Relaxed structures: ZrMo3C2N2

Biaxial strain was applied to ZrMo3C2N2 in the (11-20) plane. Positive strain is tensile. Indices refer to the conventional cell of the ordered crystal (P-3m1). The atoms and the rest of the lattice relaxed, so that the only stress is the imposed one.

ZrMo3C2N2 (P-3m1), unstable to distortion according to a learned potential, relaxed in PBEsol (VASP):
{"group": "P-3m1", "cell": {"a": 2.925, "c": 11.559}, "sites": [["C", "2d", "1/3", "2/3", 0.1429], ["Mo", "1b", 0, 0, 0.5], ["Mo", "2c", 0, 0, 0.2564], ["N", "2d", "1/3", "2/3", 0.6171], ["Zr", "1a", 0, 0, 0]]}

ZrMo3C2N2 (P-3m1), +1% biaxial strain in the (11-20) plane, relaxed in r2SCAN (VASP):
{"group": "C2/m", "cell": {"a": 5.174, "b": 2.935, "c": 11.687, "beta": 90.0}, "sites": [["C", "4i", 0.169, 0.5, 0.8564], ["Mo", "2c", 0, 0, 0.5], ["Mo", "4i", 0.0012, 0, 0.2556], ["N", "4i", 0.1685, 0.5, 0.3835], ["Zr", "2a", 0, 0, 0]]}

ZrMo3C2N2 (P-3m1), +1% biaxial strain in the (11-20) plane, relaxed in PBEsol (VASP):
{"group": "C2/m", "cell": {"a": 5.117, "b": 2.903, "c": 11.675, "beta": 90.0}, "sites": [["C", "4i", 0.1691, 0.5, 0.8566], ["Mo", "2c", 0, 0, 0.5], ["Mo", "4i", 0.0009, 0, 0.2565], ["N", "4i", 0.1685, 0.5, 0.3833], ["Zr", "2a", 0, 0, 0]]}

ZrMo3C2N2 (P-3m1), +2% biaxial strain in the (11-20) plane, relaxed in r2SCAN (VASP):
{"group": "C2/m", "cell": {"a": 5.226, "b": 2.914, "c": 11.803, "beta": 90.0}, "sites": [["C", "4i", 0.171, 0.5, 0.8558], ["Mo", "2c", 0, 0, 0.5], ["Mo", "4i", 0.0028, 0, 0.2556], ["N", "4i", 0.17, 0.5, 0.3841], ["Zr", "2a", 0, 0, 0]]}

ZrMo3C2N2 (P-3m1), +2% biaxial strain in the (11-20) plane, relaxed in PBEsol (VASP):
{"group": "C2/m", "cell": {"a": 5.167, "b": 2.883, "c": 11.79, "beta": 90.0}, "sites": [["C", "4i", 0.171, 0.5, 0.856], ["Mo", "2c", 0, 0, 0.5], ["Mo", "4i", 0.0019, 0, 0.2565], ["N", "4i", 0.1701, 0.5, 0.3838], ["Zr", "2a", 0, 0, 0]]}

ZrMo3C2N2 (P-3m1), +3% biaxial strain in the (11-20) plane, relaxed in r2SCAN (VASP):
{"group": "C2/m", "cell": {"a": 5.277, "b": 2.897, "c": 11.919, "beta": 90.0}, "sites": [["C", "4i", 0.1724, 0.5, 0.8551], ["Mo", "2c", 0, 0, 0.5], ["Mo", "4i", 0.0045, 0, 0.2556], ["N", "4i", 0.1712, 0.5, 0.3846], ["Zr", "2a", 0, 0, 0]]}

ZrMo3C2N2 (P-3m1), +3% biaxial strain in the (11-20) plane, relaxed in PBEsol (VASP):
{"group": "C2/m", "cell": {"a": 5.218, "b": 2.866, "c": 11.906, "beta": 90.0}, "sites": [["C", "4i", 0.1724, 0.5, 0.8554], ["Mo", "2c", 0, 0, 0.5], ["Mo", "4i", 0.003, 0, 0.2566], ["N", "4i", 0.1715, 0.5, 0.3842], ["Zr", "2a", 0, 0, 0]]}

ZrMo3C2N2 (P-3m1), +3% biaxial strain in the (11-20) plane, other dimensions held, relaxed in r2SCAN (VASP):
{"group": "C2/m", "cell": {"a": 5.277, "b": 2.958, "c": 11.919, "beta": 90.0}, "sites": [["C", "4i", 0.1698, 0.5, 0.855], ["Mo", "2c", 0, 0, 0.5], ["Mo", "4i", 0.0034, 0, 0.2554], ["N", "4i", 0.1689, 0.5, 0.385], ["Zr", "2a", 0, 0, 0]]}

ZrMo3C2N2 (P-3m1), +3% biaxial strain in the (11-20) plane, other dimensions held, relaxed in PBEsol (VASP):
{"group": "C2/m", "cell": {"a": 5.218, "b": 2.925, "c": 11.906, "beta": 90.0}, "sites": [["C", "4i", 0.17, 0.5, 0.8552], ["Mo", "2c", 0, 0, 0.5], ["Mo", "4i", 0.0023, 0, 0.2564], ["N", "4i", 0.1691, 0.5, 0.3845], ["Zr", "2a", 0, 0, 0]]}
